Computed properties of Ba4Ti3O10 (I4/mmm)

Ba4Ti3O10 was built from Ba4Sn3O10 (I4/mmm) by replacing Sn by Ge, then replacing Ge by Ti.

Method
The geometry is from r2SCAN (VASP, 520 eV cutoff) under symmetry constraints. Single-point runs followed with the hybrid HSE06 (VASP). Values from PBEsol (VASP) and the machine-learned potential MACE-MPA-0 follow a separate relaxation.

Computing times, on virtual CPUs of a shared Intel Xeon server
Method | k-points | One run
r2SCAN (VASP) | 5×5×5 | 6.9 min on 2 CPUs
PBEsol (VASP) | 5×5×5 | 4.4 min on 2 CPUs
MGGAC (VASP) | 5×5×5 | 6.6 min on 2 CPUs
HSE06 (VASP) | 3×3×3 | 9.4 min on 16 CPUs
MACE-MPA-0 | n/a | under 1 s on 1 CPU
One run is the wall time to compute the 17-atom cell from scratch, at fixed geometry with those k-points, plus any analysis of its bands, orbitals and charges, which differs between methods.

A machine-learned potential finds that this structure, once disturbed, distorts and gains at least 8 meV per atom.

Structure
data_Ba4Ti3O10
_symmetry_space_group_name_H-M 'I4/mmm'
_symmetry_Int_Tables_number 139
_cell_length_a 4.005
_cell_length_b 4.005
_cell_length_c 29.336
_cell_angle_alpha 90
_cell_angle_beta 90
_cell_angle_gamma 90
loop_
_atom_site_label
_atom_site_fract_x
_atom_site_fract_y
_atom_site_fract_z
O1 0 0.5 0
O2 0 0 0.068
O3 0 0 0.2035
O4 0 0.5 0.137
Ti1 0 0 0
Ti2 0 0 0.1374
Ba1 0 0 0.2985
Ba2 0 0 0.4324

Ti has 6 O at 1.94 to 2.04 Å.

Properties
Property | r2SCAN | HSE06 | PBEsol | MACE-MPA-0
Band gap (eV) | 2.16 | 3.17 | 1.77 | n/a
Formation energy (eV/atom) | −3.401 | n/a | −3.211 | −3.172
Volume per atom (Å³) | 13.84 | n/a | 13.54 | 14.21
Harmonic-mean electron mass (m_e) | 0.701 | n/a | 0.627 | n/a
Harmonic-mean hole mass (m_e) | 1.65 | n/a | 1.62 | n/a

In r2SCAN the gap is indirect; the valence edge is mainly O p; the conduction edge is mainly Ti d. mBJ in the program VASP has no result, as it failed a test of convergence.

Stability
At 0 K, MACE-MPA-0 finds it unstable, with imaginary vibration at the zone centre (down to 221i cm⁻¹).